Relaxed structures: Ta8Nb4Si4C15P

A second P atom was put on C sites at different distances from the first, in P-doped Ta2NbSiC4. All runs used one cell of 32 atoms, in which the atoms and the lattice relaxed.

Ta8Nb4Si4C15P (P3m1), relaxed in r2SCAN:
{"group": "P3m1", "cell": {"a": 6.606, "c": 11.442}, "sites": [["C", "1b", "1/3", "2/3", 0.5155], ["C", "1b", "1/3", "2/3", 0.9976], ["C", "1c", "2/3", "1/3", 0.7442], ["C", "3d", 0.0057, 0.5028, 0.2569], ["C", "3d", 0.1678, 0.3355, 0.7381], ["C", "3d", 0.3251, 0.1626, 0.987], ["C", "3d", 0.3471, 0.1736, 0.5266], ["Nb", "1a", 0, 0, 0.4709], ["Nb", "3d", 0.502, 0.004, 0.4383], ["P", "1a", 0, 0, 0.2696], ["Si", "1b", "1/3", "2/3", 0.685], ["Si", "3d", 0.3389, 0.1695, 0.6921], ["Ta", "1b", "1/3", "2/3", 0.1843], ["Ta", "1c", "2/3", "1/3", 0.9363], ["Ta", "3d", 0.1689, 0.3379, 0.9262], ["Ta", "3d", 0.3699, 0.1849, 0.1696]]}

Ta8Nb4Si4C15P (P3m1), relaxed in PBEsol:
{"group": "P3m1", "cell": {"a": 6.558, "c": 11.429}, "sites": [["C", "1b", "1/3", "2/3", 0.5151], ["C", "1b", "1/3", "2/3", 0.9989], ["C", "1c", "2/3", "1/3", 0.7453], ["C", "3d", 0.0045, 0.5022, 0.2569], ["C", "3d", 0.1678, 0.3356, 0.7378], ["C", "3d", 0.3235, 0.1617, 0.9868], ["C", "3d", 0.3488, 0.1744, 0.5272], ["Nb", "1a", 0, 0, 0.4728], ["Nb", "3d", 0.5022, 0.0044, 0.4375], ["P", "1a", 0, 0, 0.2717], ["Si", "1b", "1/3", "2/3", 0.6847], ["Si", "3d", 0.3388, 0.1694, 0.693], ["Ta", "1b", "1/3", "2/3", 0.1846], ["Ta", "1c", "2/3", "1/3", 0.9362], ["Ta", "3d", 0.1697, 0.3394, 0.925], ["Ta", "3d", 0.3687, 0.1843, 0.1686]]}

Ta4Nb2Si2C7P (Pm), close pair, relaxed in r2SCAN:
{"group": "Pm", "cell": {"a": 5.711, "b": 3.256, "c": 11.542, "beta": 99.21}, "sites": [["C", "1a", 0.055, 0, 0.9901], ["C", "1a", 0.6308, 0, 0.7355], ["C", "1a", 0.8904, 0, 0.5215], ["C", "1b", 0.131, 0.5, 0.735], ["C", "1b", 0.391, 0.5, 0.5166], ["C", "1b", 0.5423, 0.5, 0.9835], ["C", "1b", 0.9831, 0.5, 0.2964], ["Nb", "1a", 0.1887, 0, 0.4353], ["Nb", "1b", 0.7061, 0.5, 0.4388], ["P", "1a", 0.4726, 0, 0.2823], ["Si", "1a", 0.9472, 0, 0.6876], ["Si", "1b", 0.4492, 0.5, 0.6844], ["Ta", "1a", 0.0652, 0, 0.1771], ["Ta", "1a", 0.7005, 0, 0.9279], ["Ta", "1b", 0.1931, 0.5, 0.9242], ["Ta", "1b", 0.6537, 0.5, 0.1678]]}

Ta4Nb2Si2C7P (Pm), close pair, relaxed in PBEsol:
{"group": "Pm", "cell": {"a": 5.673, "b": 3.232, "c": 11.515, "beta": 99.08}, "sites": [["C", "1a", 0.0562, 0, 0.9912], ["C", "1a", 0.6306, 0, 0.7355], ["C", "1a", 0.8898, 0, 0.5217], ["C", "1b", 0.1313, 0.5, 0.7346], ["C", "1b", 0.3904, 0.5, 0.5161], ["C", "1b", 0.5421, 0.5, 0.9839], ["C", "1b", 0.9831, 0.5, 0.297], ["Nb", "1a", 0.1876, 0, 0.4348], ["Nb", "1b", 0.7062, 0.5, 0.4381], ["P", "1a", 0.4733, 0, 0.2838], ["Si", "1a", 0.9473, 0, 0.6883], ["Si", "1b", 0.4493, 0.5, 0.6847], ["Ta", "1a", 0.0659, 0, 0.177], ["Ta", "1a", 0.7009, 0, 0.9272], ["Ta", "1b", 0.1927, 0.5, 0.9231], ["Ta", "1b", 0.6533, 0.5, 0.167]]}

Ta4Nb2Si2C7P (Cm), middle pair, relaxed in r2SCAN:
{"group": "Cm", "cell": {"a": 11.247, "b": 6.585, "c": 11.624, "beta": 94.72}, "sites": [["C", "2a", 0.0207, 0.5, 0.4885], ["C", "2a", 0.0385, 0, 0.5545], ["C", "2a", 0.1638, 0.5, 0.2684], ["C", "2a", 0.165, 0, 0.2609], ["C", "2a", 0.3253, 0, 0.7502], ["C", "2a", 0.4766, 0, 0.0153], ["C", "4b", 0.0876, 0.2702, 0.7581], ["C", "4b", 0.2292, 0.2403, 0.0176], ["C", "4b", 0.2715, 0.223, 0.4765], ["C", "4b", 0.4126, 0.2462, 0.2766], ["Nb", "2a", 0.3586, 0, 0.5698], ["Nb", "2a", 0.3673, 0.5, 0.4866], ["Nb", "4b", 0.125, 0.2787, 0.5768], ["P", "2a", 0.287, 0.5, 0.6827], ["P", "2a", 0.4391, 0.5, 0.9361], ["Si", "2a", 0.0032, 0.5, 0.3249], ["Si", "2a", 0.4963, 0.5, 0.2574], ["Si", "4b", 0.2475, 0.2411, 0.3131], ["Ta", "2a", 0, 0.5, 0.8318], ["Ta", "2a", 0.0015, 0, 0.7351], ["Ta", "2a", 0.1345, 0, 0.0714], ["Ta", "2a", 0.1521, 0.5, 0.0744], ["Ta", "4b", 0.2592, 0.2536, 0.8377], ["Ta", "4b", 0.4026, 0.2495, 0.0857]]}

Ta4Nb2Si2C7P (Cm), middle pair, relaxed in PBEsol:
{"group": "Cm", "cell": {"a": 11.187, "b": 6.544, "c": 11.563, "beta": 94.92}, "sites": [["C", "2a", 0.0224, 0.5, 0.4889], ["C", "2a", 0.0393, 0, 0.5524], ["C", "2a", 0.1636, 0.5, 0.2683], ["C", "2a", 0.165, 0, 0.2603], ["C", "2a", 0.3243, 0, 0.7496], ["C", "2a", 0.4743, 0, 0.0154], ["C", "4b", 0.0879, 0.2723, 0.757], ["C", "4b", 0.2285, 0.2401, 0.018], ["C", "4b", 0.2724, 0.2207, 0.4769], ["C", "4b", 0.4128, 0.2471, 0.2776], ["Nb", "2a", 0.3613, 0, 0.5715], ["Nb", "2a", 0.3671, 0.5, 0.4851], ["Nb", "4b", 0.1262, 0.2774, 0.5769], ["P", "2a", 0.2865, 0.5, 0.6819], ["P", "2a", 0.4367, 0.5, 0.9341], ["Si", "2a", 0.0031, 0.5, 0.325], ["Si", "2a", 0.4967, 0.5, 0.2591], ["Si", "4b", 0.2473, 0.2416, 0.3126], ["Ta", "2a", 0.0015, 0, 0.7338], ["Ta", "2a", 0.1326, 0, 0.0705], ["Ta", "2a", 0.1511, 0.5, 0.0756], ["Ta", "2a", 0.4993, 0, 0.8327], ["Ta", "4b", 0.2599, 0.2533, 0.8384], ["Ta", "4b", 0.4025, 0.2509, 0.0865]]}

Ta4Nb2Si2C7P (P3m1), far pair, relaxed in r2SCAN:
{"group": "P3m1", "cell": {"a": 6.629, "c": 11.647}, "sites": [["C", "1b", "1/3", "2/3", 0.9971], ["C", "1c", "2/3", "1/3", 0.7452], ["C", "3d", 0.0017, 0.5009, 0.2467], ["C", "3d", 0.165, 0.33, 0.7446], ["C", "3d", 0.328, 0.164, 0.9868], ["C", "3d", 0.3453, 0.1726, 0.529], ["Nb", "1a", 0, 0, 0.4807], ["Nb", "3d", 0.5193, 0.0386, 0.4255], ["P", "1a", 0, 0, 0.2791], ["P", "1b", "1/3", "2/3", 0.5213], ["Si", "1b", "1/3", "2/3", 0.7119], ["Si", "3d", 0.3396, 0.1698, 0.6916], ["Ta", "1b", "1/3", "2/3", 0.1808], ["Ta", "1c", "2/3", "1/3", 0.9324], ["Ta", "3d", 0.1682, 0.3365, 0.9288], ["Ta", "3d", 0.3597, 0.1799, 0.1669]]}

Ta4Nb2Si2C7P (P3m1), far pair, relaxed in PBEsol:
{"group": "P3m1", "cell": {"a": 6.577, "c": 11.632}, "sites": [["C", "1b", "1/3", "2/3", 0.9991], ["C", "1c", "2/3", "1/3", 0.7455], ["C", "3d", 0.0008, 0.5004, 0.2472], ["C", "3d", 0.1644, 0.3287, 0.7439], ["C", "3d", 0.3266, 0.1633, 0.9868], ["C", "3d", 0.3483, 0.1741, 0.5285], ["Nb", "1a", 0, 0, 0.4816], ["Nb", "3d", 0.5181, 0.0362, 0.4249], ["P", "1a", 0, 0, 0.2805], ["P", "1b", "1/3", "2/3", 0.523], ["Si", "1b", "1/3", "2/3", 0.7147], ["Si", "3d", 0.3393, 0.1696, 0.6917], ["Ta", "1b", "1/3", "2/3", 0.1818], ["Ta", "1c", "2/3", "1/3", 0.932], ["Ta", "3d", 0.1691, 0.3381, 0.9276], ["Ta", "3d", 0.359, 0.1795, 0.166]]}
